Computed properties of ZnSbInS4 (Imma)

ZnSbInS4 was derived from ZnBiInS4 (Imma) by replacing Bi by Sb.

How was it computed?
The geometry is from r2SCAN (our DFT code, 500 eV cutoff) under symmetry constraints. Single-point runs followed with the hybrid HSE06 (VASP).

Computing times, on virtual CPUs of a shared Intel Xeon server
Method | k-points | One run
r2SCAN (our DFT code) | 5×5×5 | 2.4 min on 1 CPU
TASK (VASP) | 5×5×5 | not given
DD-r2SCANH (our DFT code) | 3×3×3 | 88 s on 2 CPUs
HSE06 (VASP) | 3×3×3 | not given
One run is the wall time to compute the 14-atom cell from scratch, at fixed geometry with those k-points, plus any analysis of its bands, orbitals and charges, which differs between methods. One run of DD-r2SCANH (our DFT code) leaves out the run for its permittivity.

Spin-orbit coupling is left out of the properties listed below, though the crystal holds Sb. The formation energy's elemental references include the S8 molecule. For the thermal conductivity, force constants were fitted to randomly displaced supercells, with k-meshes of their own, for the phonons' Boltzmann equation with three-phonon, four-phonon and isotope scattering. The crystal is perfect, ordered and at its 0 K volume, and conduction and scattering by electrons are left out. With r2SCAN or PBEsol, half of about 90 measured crystals came within a fifth and nine in ten within a factor of 2, not counting the softest and most anharmonic, for which no value is given. Heat that tunnels between modes is added, by Wigner's formula. Where vibrations are sensitive to thermal motion, as here, PBEsol has typically come out a sixth too low. A learned potential lacks long-range dipole forces, and is typically 10 to 25% from DFT.

Where are the atoms?
The crystal is orthorhombic, Imma (No. 74), with a = 7.578 Å, b = 7.718 Å, c = 10.830 Å. Its sites are S 8h (0, 0.503, 0.2438), 8i (0.239, 3/4, 0.0024); Zn 4e (0, 1/4, 0.6275); In 4a (0, 0, 0); Sb 4c (1/4, 1/4, 1/4).

What does the calculation predict?
Property | r2SCAN | HSE06
Band gap (eV) | 0.49 | 0.93
Formation energy (eV/atom) | −0.601 | n/a
Volume per atom (Å³) | 22.62 | n/a
Mean lattice thermal conductivity at 300 K (W/(m K)) | 1.58 | n/a

In r2SCAN the gap is indirect; the valence edge is mainly S p and Sb s. PBEsol in our DFT code disagrees on the mean lattice thermal conductivity at 300 K, giving 2.80 W/(m K). Local-orbital PBEsol in the program GPAW disagrees on the band gap, giving 0.12 eV.

What is known of its stability?
At 0 K, r2SCAN finds no imaginary vibration at the zone centre.